CrTiWN3 (P-3m1)

This crystal was modelled from CrTiNbN3 (P3m1; itself made from NbN by substitution) by rearranging the Ti and Nb atoms into a pattern of space group P-3m1, then replacing Nb by W.

Method
Structure relaxed by PBEsol in the program GPAW. Also run on that structure: LAK (VASP) and LDA (Quantum ESPRESSO). Relaxed separately: the machine-learned potential PET-OMat-S.

Computing times, on virtual CPUs of a shared server
Method | k-points | One run
PBEsol (GPAW) | 12×12×2 | 7.3 min on 8 CPUs
LDA (Quantum ESPRESSO) | 12×12×2 | not given
LAK (VASP) | 12×12×2 | not given
PET-OMat-S | n/a | 1 s on 1 CPU
One run is the wall time to compute the 12-atom cell from scratch, at fixed geometry with those k-points, plus any analysis of its bands, orbitals and charges, which differs between methods.

A machine-learned potential finds that this structure, once disturbed, distorts and gains at least 61 meV per atom. The density of states is a broadened average over interpolated bands, and can be 20% or more from the value at the Fermi level itself. The spins were started parallel, and another order may lie lower.

Structure
Trigonal, P-3m1 (No. 164), with a = 2.909 Å, c = 15.181 Å
N 2d (1/3, 2/3, 0.1649), 2d (2/3, 1/3, 0.3185), 1a (0, 0, 0), 1b (0, 0, 1/2)
Ti 2d (2/3, 1/3, 0.0826)
W 2d (1/3, 2/3, 0.4056)
Cr 2c (0, 0, 0.2307)

Properties
Property | Method and value
Formation energy (eV/atom) | PET-OMat-S gives −0.717
Spin moment per atom (μB) | PBEsol gives 0.32, LAK gives 0.38, LDA gives 0.30
Volume per atom (Å³) | PBEsol gives 9.27, PET-OMat-S gives 9.55
Bulk modulus (GPa) | PET-OMat-S gives 287
Density of states within 0.4 eV of E_F (states/eV per atom) | PBEsol gives 0.53, LAK gives 0.40, LDA gives 0.60

It has no band gap in PBEsol, and the states at the Fermi level are mainly Cr d, W d and Ti d.

Stability
At 0 K, PET-OMat-S finds it unstable, with imaginary vibration in a supercell of 48 atoms (down to 260i cm⁻¹).